W2V2S5Te3 (Pm)

The starting structure is that of WS2 (P6_3/mmc), with 3/8 of the S replaced by Te and 1/2 of the W replaced by V in one ordered arrangement.

We optimised the atoms and lattice with plane-wave r2SCAN+D3(BJ) in VASP, keeping the symmetry. We then ran OFR2 (VASP) on the result. For comparison we relaxed it with rev-vdW-DF2 (Quantum ESPRESSO).

Computing times, on virtual CPUs of a shared Intel Xeon server
Method | k-points | One run
r2SCAN+D3(BJ) (VASP) | 6×9×2 | not given
r2SCAN+D3(BJ) (GPAW) | 6×9×2 | 5.2 min on 8 CPUs
rev-vdW-DF2 (Quantum ESPRESSO) | 6×9×2 | not given
OFR2 (VASP) | 6×9×2 | not given
r2SCAN (VASP) | 6×9×2 | not given
PBEsol+DMFT (w2dynamics) | 10×6×4 | not given
One run is the wall time to compute the 12-atom cell from scratch, at fixed geometry with those k-points, plus any analysis of its bands, orbitals and charges, which differs between methods. DMFT's k-points and times are for primitive cells, which can have fewer atoms, and one run covers its bands and all the iterations of its loop.

The formation energy's elemental references include the S8 molecule. OFR2 is an orbital-free form of r2SCAN, made for metals, which takes the density's Laplacian in place of the kinetic energy density. The density of states is a broadened average over interpolated bands, and can be 20% or more from the value at the Fermi level itself. The k-mesh alone can make changes of about 3% in the density of states, so its trend here is hardly resolved.

Monoclinic, Pm (No. 6), with a = 5.707 Å, b = 3.287 Å, c = 13.277 Å, β = 92.6°
S 1a (0.360, 0, 0.6392), 1b (0.140, 1/2, 0.3656), 1a (0.632, 0, 0.1499), 1b (0.866, 1/2, 0.8480), 1a (0.653, 0, 0.3734)
V 1b (0.788, 1/2, 0.2616), 1a (0.699, 0, 0.7462)
Te 1b (0.114, 1/2, 0.1192), 1a (0.386, 0, 0.8914), 1b (0.849, 1/2, 0.5991)
W 1a (0.317, 0, 0.2609), 1b (0.196, 1/2, 0.7454)

Method | Formation energy (eV/atom) | Volume per atom (Å³) | Density of states within 0.4 eV of E_F (states/eV per atom)
r2SCAN+D3(BJ) | −0.686 | 20.74 | 0.50
rev-vdW-DF2 | −0.654 | 20.76 | 0.58
OFR2 | n/a | n/a | 0.54

It has no band gap in r2SCAN+D3(BJ), and the states at the Fermi level are mainly V d and W d. Dynamical mean-field theory (PBEsol+DMFT in w2dynamics; U = 4.9 eV and J = 0.64 eV on V d; a static U of 3 eV on S p and 2 eV on Te p) describes the paramagnet at 600 K. Such results depend on U and J, and some true Mott insulators stay metals. The paramagnet is a Fermi liquid. It has a mass enhancement of 1.3 and no large unscreened d moment.